Relaxed structures: CdTe

Biaxial strain was applied to CdTe in the (0001) plane. Positive strain is tensile. The atoms and the rest of the lattice relaxed, so that the only stress is the imposed one.

CdTe (P63mc), -0.8% biaxial strain in the (0001) plane, relaxed in PBEsol (GPAW):
{"group": "P6_3mc", "cell": {"a": 4.532, "c": 7.541}, "sites": [["Cd", "2b", "1/3", "2/3", 0.4982], ["Te", "2b", "1/3", "2/3", 0.1268]]}

CdTe (P63mc), +0.8% biaxial strain in the (0001) plane, relaxed in PBEsol (GPAW):
{"group": "P6_3mc", "cell": {"a": 4.606, "c": 7.447}, "sites": [["Cd", "2b", "1/3", "2/3", 0.5011], ["Te", "2b", "1/3", "2/3", 0.1239]]}

CdTe (P63mc), +1.6% biaxial strain in the (0001) plane, relaxed in PBEsol (GPAW):
{"group": "P6_3mc", "cell": {"a": 4.642, "c": 7.402}, "sites": [["Cd", "2b", "1/3", "2/3", 0.5025], ["Te", "2b", "1/3", "2/3", 0.1225]]}

CdTe (P63mc), +1.6% biaxial strain in the (0001) plane, other dimensions held, relaxed in PBEsol (GPAW):
{"group": "P6_3mc", "cell": {"a": 4.642, "c": 7.493}, "sites": [["Cd", "2b", "1/3", "2/3", 0.5013], ["Te", "2b", "1/3", "2/3", 0.1237]]}
